Crystal record: TaW3As4 (Pmm2)

TaW3As4 was built from TaW3N4 (Pmm2; itself made from WN by substitution) by replacing N by As.

VASP relaxed the cell in r2SCAN, with PBE PAW potentials (As, Ta_pv, W_sv), a 520 eV cutoff, Gaussian smearing of 0.1 eV. A copy was also relaxed with the machine-learned potential PET-OMat-S.

Computing times, on virtual CPUs of a shared server
Method | k-points | One run
r2SCAN (VASP) | 11×6×7 | not given
r2SCAN (GPAW) | 11×6×7 | 8.1 min on 8 CPUs
SCAN (VASP) | 11×6×7 | not given
PET-OMat-S | n/a | under 1 s on 1 CPU
One run is the wall time to compute the 8-atom cell from scratch, at fixed geometry with those k-points, plus any analysis of its bands, orbitals and charges, which differs between methods.

The density of states is a broadened average over interpolated bands, and can be 20% or more from the value at the Fermi level itself.

The crystal is orthorhombic (Pmm2). Its primitive cell in extended XYZ format, in Å:
8
Lattice="3.3592 0 0 0 6.74 0 0 0 5.8265" pbc="T T T"
As 1.68 5.086 0.984
As 1.68 1.654 0.984
As 0 5.063 3.87
As 0 1.677 3.87
Ta 0 3.37 5.824
W 0 0 5.807
W 1.68 0 2.934
W 1.68 3.37 2.918

At 0 K, PET-OMat-S finds no imaginary vibration in a supercell of 16 atoms.

Method | Formation energy (eV/atom) | Volume per atom (Å³) | Bulk modulus (GPa) | Density of states at E_F (states/eV per atom)
r2SCAN | −0.068 | 16.49 | n/a | 0.46
PET-OMat-S | −0.015 | 16.72 | 193 | n/a

It has no band gap in r2SCAN, and the states at the Fermi level are mainly W d and Ta d.